NbV3Mo2Si4 (Amm2)

NbV3Mo2Si4 was modelled from Ta2MoSi2 (P4/mbm) by replacing Ta by V, then replacing V by Nb, then replacing 75% of the Nb by V in an ordered pattern.

Structure relaxed by r2SCAN in our DFT code. Relaxed separately: the hybrid HSE06 (our DFT code) and PBEsol (VASP).

Computing times, on virtual CPUs of a shared AMD EPYC server
Method | k-points | One run
r2SCAN (our DFT code) | 5×5×8 | 1.9 min on 1 CPU
r2SCAN (VASP) | 5×5×8 | not given
PBEsol (VASP) | 5×5×8 | not given
r2SCAN-L (VASP) | 5×5×8 | not given
HSE06 (our DFT code) | 5×5×8 | 3.7 min on 4 CPUs
HISS (our DFT code) | 5×5×8 | 3 min on 4 CPUs
One run is the wall time to compute the 10-atom cell from scratch, at fixed geometry with those k-points, plus any analysis of its bands, orbitals and charges, which differs between methods.

HSE06 tends to make a metal's bands too wide and its moments too large, so a GGA is often nearer to measurement. The density of states is a broadened average over interpolated bands, and can be 20% or more from the value at the Fermi level itself.

The crystal is orthorhombic (Amm2). Its primitive cell in POSCAR format:
NbV3Mo2Si4
1.0
6.475 -0.0497 0
-0.0497 6.475 0
0 0 3.3239
Si Mo V Nb
4 2 3 1
Direct
0.3598 0.8728 0.5
0.6272 0.1402 0.5
0.1325 0.3675 0.5
0.8786 0.6214 0.5
0.9989 0.0016 0.5
0.4984 0.5011 0.5
0.1697 0.6646 0
0.8354 0.3303 0
0.3302 0.1698 0
0.6693 0.8307 0

Property | Method and value
Formation energy (eV/atom) | r2SCAN gives −0.473, HSE06 gives −0.527, PBEsol gives −0.502
Volume per atom (Å³) | r2SCAN gives 13.93, HSE06 gives 13.74, PBEsol gives 13.76
Density of states within 0.4 eV of E_F (states/eV per atom) | r2SCAN gives 0.71, HSE06 gives 0.49, PBEsol gives 0.78

It has no band gap in r2SCAN, and the states at the Fermi level are mainly V d and Mo d. It has none in HSE06 or HISS either.

At 0 K, the machine-learned potential PET-MAD-S 1.6 finds no imaginary vibration in a supercell of 20 atoms. Its r2SCAN energy of mixing from Nb2MoSi2 and V2MoSi2 in the P4/mbm structure is +18 meV/atom.